Relaxed structures: Ru2Cl3Br3

In Ru2Cl3Br3, every Ru atom was replaced by Ti, Sb or Ir. Each began in the structure of Ru2Cl3Br3, and the atoms and the lattice relaxed within its symmetry.

Ti2Cl3Br3 (Pm), relaxed in PBE+D3(BJ):
{"group": "Pm", "cell": {"a": 6.457, "b": 5.79, "c": 11.112, "beta": 91.5}, "sites": [["Br", "1a", 0.5734, 0, 0.0044], ["Br", "1a", 0.5918, 0, 0.6652], ["Br", "1b", 0.3957, 0.5, 0.8375], ["Br", "1b", 0.4009, 0.5, 0.1638], ["Br", "1b", 0.9126, 0.5, 0.3397], ["Br", "1b", 0.9227, 0.5, 0.9951], ["Cl", "1a", 0.0578, 0, 0.5043], ["Cl", "1a", 0.0891, 0, 0.846], ["Cl", "1a", 0.0925, 0, 0.1501], ["Cl", "1a", 0.5957, 0, 0.3485], ["Cl", "1b", 0.461, 0.5, 0.4963], ["Cl", "1b", 0.9088, 0.5, 0.648], ["Ti", "2c", 0.2441, 0.2367, 0.9996], ["Ti", "2c", 0.7548, 0.2356, 0.5008]]}

Sb2Cl3Br3 (Pm), held on the lattice of Ru2Cl3Br3, relaxed in PBE+D3(BJ):
{"group": "Pm", "cell": {"a": 6.299, "b": 5.731, "c": 10.864, "beta": 91.05}, "sites": [["Br", "1a", 0.5613, 0, 0.6865], ["Br", "1a", 0.6282, 0, 0.0064], ["Br", "1b", 0.421, 0.5, 0.8144], ["Br", "1b", 0.4327, 0.5, 0.1851], ["Br", "1b", 0.8767, 0.5, 0.9929], ["Br", "1b", 0.9403, 0.5, 0.3136], ["Cl", "1a", 0.0657, 0, 0.8149], ["Cl", "1a", 0.0749, 0, 0.1851], ["Cl", "1a", 0.1063, 0, 0.5014], ["Cl", "1a", 0.567, 0, 0.3241], ["Cl", "1b", 0.3986, 0.5, 0.4989], ["Cl", "1b", 0.9331, 0.5, 0.6763], ["Sb", "2c", 0.2437, 0.2436, 0], ["Sb", "2c", 0.7534, 0.2493, 0.5001]]}
